Sn2STe2Se (P2/m)

Sn2STe2Se was built from Sn2SSe3 (P2/m; itself made from SnSe2 by substitution) by replacing 66.7% of the Se by Te in an ordered pattern.

Structure relaxed by PBE+D3(BJ) in the program VASP. Also run on that structure: LAK (VASP).

Computing times, on virtual CPUs of a shared server
Method | k-points | One run
PBE+D3(BJ) (VASP) | 5×8×3 | 4.1 min on 2 CPUs
LAK (VASP) | 5×8×3 | 7.9 min on 4 CPUs
HSE03 (VASP) | 3×5×2 | 5 min on 12 CPUs
One run is the wall time to compute the 12-atom cell from scratch, at fixed geometry with those k-points, plus any analysis of its bands, orbitals and charges, which differs between methods.

The density of states is a broadened average over interpolated bands, and can be 20% or more from the value at the Fermi level itself. The formation energy's elemental references include the S8 molecule.

The crystal is monoclinic (P2/m). Its primitive cell in POSCAR format:
Sn2STe2Se
1.0
6.825 0 0.1214
0 3.9214 0
0.1919 0 12.3728
S Se Te Sn
2 2 4 4
Direct
0.6752 0 0.8873
0.3248 0 0.1127
0.6731 0 0.3729
0.3269 0 0.6271
0.8224 0.5 0.1492
0.8205 0.5 0.6496
0.1795 0.5 0.3504
0.1776 0.5 0.8508
0 0 0
0 0 0.5
0.5 0.5 0
0.5 0.5 0.5

Property | PBE+D3(BJ) | LAK
Formation energy (eV/atom) | −0.247 | n/a
Volume per atom (Å³) | 27.59 | n/a
Density of states within 0.4 eV of E_F (states/eV per atom) | 0.35 | 0.18

It has no band gap in PBE+D3(BJ).